Relaxed structures: ZrPdIn2

One point defect at a time was put into ZrPdIn2: Zr-on-Pd antisite; In-on-Pd antisite; In interstitial. The perfect cell has 32 atoms. Its lattice was held, and the atoms relaxed.

ZrPdIn2 (P4/mmm), relaxed in r2SCAN+SOC:
{"group": "P4/mmm", "cell": {"a": 3.232, "c": 7.519}, "sites": [["In", "2h", 0.5, 0.5, 0.2803], ["Pd", "1b", 0, 0, 0.5], ["Zr", "1a", 0, 0, 0]]}

A neutral Zr-on-Pd antisite in ZrPdIn2 (P4/mmm), 32-atom cell, relaxed in r2SCAN:
{"group": "I4/mmm", "cell": {"a": 9.106, "c": 15.168}, "sites": [["In", "16n", 0, 0.2466, 0.3902], ["In", "16n", 0, 0.2617, 0.1133], ["Pd", "2b", 0, 0, 0.5], ["Pd", "4c", 0, 0.5, 0], ["Pd", "8h", 0.2452, 0.2452, 0], ["Zr", "2a", 0, 0, 0], ["Zr", "4d", 0, 0.5, 0.25], ["Zr", "4e", 0, 0, 0.2454], ["Zr", "8f", 0.25, 0.25, 0.25]]}

A neutral Zr-on-Pd antisite in ZrPdIn2 (P4/mmm), 32-atom cell, relaxed in PBEsol:
{"group": "I4/mmm", "cell": {"a": 9.055, "c": 14.962}, "sites": [["In", "16n", 0, 0.2469, 0.3897], ["In", "16n", 0, 0.261, 0.1139], ["Pd", "2b", 0, 0, 0.5], ["Pd", "4c", 0, 0.5, 0], ["Pd", "8h", 0.2454, 0.2454, 0], ["Zr", "2a", 0, 0, 0], ["Zr", "4d", 0, 0.5, 0.25], ["Zr", "4e", 0, 0, 0.2463], ["Zr", "8f", 0.25, 0.25, 0.25]]}

A neutral Zr-on-Pd antisite in ZrPdIn2 (P4/mmm), 32-atom cell, relaxed in r2SCAN+SOC:
{"group": "I4/mmm", "cell": {"a": 9.141, "c": 15.038}, "sites": [["In", "16n", 0, 0.2467, 0.3901], ["In", "16n", 0, 0.2617, 0.113], ["Pd", "2b", 0, 0, 0.5], ["Pd", "4c", 0, 0.5, 0], ["Pd", "8h", 0.2461, 0.2461, 0], ["Zr", "2a", 0, 0, 0], ["Zr", "4d", 0, 0.5, 0.25], ["Zr", "4e", 0, 0, 0.2452], ["Zr", "8f", 0.25, 0.25, 0.25]]}

A neutral In-on-Pd antisite in ZrPdIn2 (P4/mmm), 32-atom cell, relaxed in r2SCAN:
{"group": "I4/mmm", "cell": {"a": 9.106, "c": 15.168}, "sites": [["In", "2a", 0, 0, 0], ["In", "16n", 0, 0.2485, 0.3914], ["In", "16n", 0, 0.26, 0.1147], ["Pd", "2b", 0, 0, 0.5], ["Pd", "4c", 0, 0.5, 0], ["Pd", "8h", 0.2435, 0.2435, 0], ["Zr", "4d", 0, 0.5, 0.25], ["Zr", "4e", 0, 0, 0.2516], ["Zr", "8f", 0.25, 0.25, 0.25]]}

A neutral In-on-Pd antisite in ZrPdIn2 (P4/mmm), 32-atom cell, relaxed in PBEsol:
{"group": "I4/mmm", "cell": {"a": 9.055, "c": 14.962}, "sites": [["In", "2a", 0, 0, 0], ["In", "16n", 0, 0.2486, 0.3907], ["In", "16n", 0, 0.2598, 0.1151], ["Pd", "2b", 0, 0, 0.5], ["Pd", "4c", 0, 0.5, 0], ["Pd", "8h", 0.2442, 0.2442, 0], ["Zr", "4d", 0, 0.5, 0.25], ["Zr", "4e", 0, 0, 0.2516], ["Zr", "8f", 0.25, 0.25, 0.25]]}

A neutral In-on-Pd antisite in ZrPdIn2 (P4/mmm), 32-atom cell, relaxed in r2SCAN+SOC:
{"group": "I4/mmm", "cell": {"a": 9.141, "c": 15.038}, "sites": [["In", "2a", 0, 0, 0], ["In", "16n", 0, 0.2485, 0.3912], ["In", "16n", 0, 0.2601, 0.1145], ["Pd", "2b", 0, 0, 0.5], ["Pd", "4c", 0, 0.5, 0], ["Pd", "8h", 0.2442, 0.2442, 0], ["Zr", "4d", 0, 0.5, 0.25], ["Zr", "4e", 0, 0, 0.2514], ["Zr", "8f", 0.25, 0.25, 0.25]]}

A neutral In interstitial in ZrPdIn2 (P4/mmm), 32-atom cell, relaxed in r2SCAN:
{"group": "Imm2", "cell": {"a": 9.106, "b": 9.106, "c": 15.168}, "sites": [["In", "2a", 0, 0, 0.0997], ["In", "2a", 0, 0, 0.3883], ["In", "2a", 0, 0, 0.8734], ["In", "2b", 0, 0.5, 0.0987], ["In", "2b", 0, 0.5, 0.3981], ["In", "2b", 0, 0.5, 0.6027], ["In", "2b", 0, 0.5, 0.8482], ["In", "4c", 0.1385, 0, 0.5973], ["In", "8e", 0.2318, 0.2299, 0.1013], ["In", "8e", 0.2495, 0.2525, 0.3797], ["Pd", "4c", 0.2091, 0.5, 0.9596], ["Pd", "4c", 0.2402, 0, 0.9848], ["Pd", "4d", 0, 0.2382, 0.5044], ["Pd", "4d", 0, 0.2491, 0.9841], ["Zr", "4c", 0.2192, 0.5, 0.2575], ["Zr", "4c", 0.2418, 0, 0.2419], ["Zr", "4d", 0, 0.2296, 0.7293], ["Zr", "4d", 0, 0.2443, 0.2494]]}

A neutral In interstitial in ZrPdIn2 (P4/mmm), 32-atom cell, relaxed in PBEsol:
{"group": "Imm2", "cell": {"a": 9.055, "b": 9.055, "c": 14.962}, "sites": [["In", "2a", 0, 0, 0.0991], ["In", "2a", 0, 0, 0.3988], ["In", "2a", 0, 0, 0.6042], ["In", "2a", 0, 0, 0.8459], ["In", "2b", 0, 0.5, 0.0998], ["In", "2b", 0, 0.5, 0.3887], ["In", "2b", 0, 0.5, 0.8725], ["In", "4c", 0.1383, 0.5, 0.598], ["In", "8e", 0.2313, 0.2694, 0.1018], ["In", "8e", 0.2491, 0.2474, 0.3793], ["Pd", "4c", 0.2081, 0, 0.9593], ["Pd", "4c", 0.2396, 0.5, 0.9851], ["Pd", "4d", 0, 0.2499, 0.9829], ["Pd", "4d", 0, 0.2609, 0.5045], ["Zr", "4c", 0.2175, 0, 0.258], ["Zr", "4c", 0.2398, 0.5, 0.2418], ["Zr", "4d", 0, 0.2554, 0.2497], ["Zr", "4d", 0, 0.2711, 0.729]]}

A neutral In interstitial in ZrPdIn2 (P4/mmm), 32-atom cell, relaxed in r2SCAN+SOC:
{"group": "Imm2", "cell": {"a": 9.141, "b": 9.141, "c": 15.038}, "sites": [["In", "2a", 0, 0, 0.0987], ["In", "2a", 0, 0, 0.3983], ["In", "2a", 0, 0, 0.6035], ["In", "2a", 0, 0, 0.8463], ["In", "2b", 0, 0.5, 0.0993], ["In", "2b", 0, 0.5, 0.3888], ["In", "2b", 0, 0.5, 0.874], ["In", "4c", 0.1378, 0.5, 0.5967], ["In", "8e", 0.2311, 0.2685, 0.1015], ["In", "8e", 0.2494, 0.2474, 0.38], ["Pd", "4c", 0.2076, 0, 0.959], ["Pd", "4c", 0.2412, 0.5, 0.986], ["Pd", "4d", 0, 0.2506, 0.9835], ["Pd", "4d", 0, 0.2607, 0.5044], ["Zr", "4c", 0.2193, 0, 0.2579], ["Zr", "4c", 0.2403, 0.5, 0.2412], ["Zr", "4d", 0, 0.2552, 0.2497], ["Zr", "4d", 0, 0.2715, 0.7291]]}
